Magnetic moments of KFeZn3F9 (P-6c2)

The starting structure is that of KBe3ZnF9 (P-6c2), with Zn replaced by Fe, and Be replaced by Zn.

VASP relaxed the atoms and the lattice in PBE+U, with PBE PAW potentials (F, K_sv, Fe_pv, Zn), a 520 eV cutoff, Gaussian smearing of 0.05 eV, U = 5.3 eV on Fe d and 4×4×2 k-points along the computed cell's own vectors. r2SCAN was run once at that geometry, with no U, from the same starting spins. The spins are collinear and spin–orbit coupling is left out, so no moment has an orbital part. An atom's moment is the part within a sphere round it, so the atoms' moments needn't add up to the cell's. In a test, such moments on V to Ni lay typically 0.2 to 0.4 μB from measured ordered moments. In a test, a search of spin orders like the one below ended with antiparallel spins for three in four known antiferromagnets, and with parallel ones for seven in eight ferromagnets.

Computing times, on virtual CPUs of a shared Intel Xeon server
Method | k-points | Work | Runs | Total CPU time
PBE+U (VASP) | 4×4×2 | 1 cell of 28 atoms, relaxed | 4 | 2.8 h
r2SCAN (VASP) | 4×4×2 | 1 cell of 28 atoms, fixed geometry | 1 | 2.1 h
A total includes any relaxation, mostly from another method's geometry, and further runs for band edges, spin states, other properties or references, whose cells and meshes can differ.

The PBE+U formation energy is against the pure elements, each relaxed by the same method but with no U on Fe. It includes the fitted corrections of Wang et al. (2021) that the Materials Project uses: −0.462 eV for each F and −2.256 eV for each Fe. In a test on known compounds, such values lay typically 0.05 eV per atom from measured enthalpies, and over 0.18 in one case of ten. It doesn't show whether the crystal is stable against other compounds.

The crystal is hexagonal (P-6c2). Its 28-atom cell in fractional coordinates:
a, b, c = 7.187, 7.187, 11.43 Å; α, β, γ = 90°, 90°, 120°
F 0.0755 0.6313 0.6034
F 0.5558 0.9245 0.6034
F 0.3687 0.4442 0.6034
F 0.3687 0.9245 0.3966
F 0.2798 0.2179 0.25
F 0.9381 0.7202 0.25
F 0.7821 0.0619 0.25
F 0.7821 0.7202 0.75
F 0.9381 0.2179 0.75
F 0.2798 0.0619 0.75
F 0.3687 0.9245 0.1034
F 0.5558 0.6313 0.3966
F 0.0755 0.4442 0.3966
F 0.0755 0.4442 0.1034
F 0.5558 0.6313 0.1034
F 0.0755 0.6313 0.8966
F 0.5558 0.9245 0.8966
F 0.3687 0.4442 0.8966
K 0.6667 0.3333 0
K 0.6667 0.3333 0.5
Fe 0.3333 0.6667 0
Fe 0.3333 0.6667 0.5
Zn 0.2429 0.9285 0.25
Zn 0.2429 0.3144 0.75
Zn 0.6856 0.9285 0.75
Zn 0.0715 0.7571 0.75
Zn 0.0715 0.3144 0.25
Zn 0.6856 0.7571 0.25

Spin moments in μB, in the same order of atoms:
PBE+U: 0.02 0.02 0.02 0.02 0.00 0.00 0.00 0.00 0.00 0.00 0.02 0.02 0.02 0.02 0.02 0.02 0.02 0.02 0.00 0.00 3.79 3.79 0.00 0.00 0.00 0.00 0.00 0.00
r2SCAN: 0.03 0.03 0.03 0.03 0.00 0.00 0.00 0.00 0.00 0.00 0.03 0.03 0.03 0.03 0.03 0.03 0.03 0.03 0.00 0.00 3.71 3.71 0.00 0.00 0.00 0.00 0.00 0.00

Property | Method and value
Net spin moment of the 28-atom cell | PBE+U gives 8.00 μB, r2SCAN gives 8.01 μB
Formation energy | PBE+U gives −2.624 eV/atom
Volume | PBE+U gives 18.26 Å³ per atom

In PBE+U the state given has parallel spins, and a gap at the computed k-points. Its spins started with sizes of 5 μB on Fe. The crystal was first relaxed from a start with parallel spins, and one other pattern of signs was then tried at that geometry. The first state is the one given. The other had antiparallel spins that cancel, and lay within 1 meV per atom of Fe of it, above or below. So small a difference leaves the true order open. The relaxation kept the symmetry of the atoms and their starting spins. Any distortions of under 0.02 Å were then averaged out.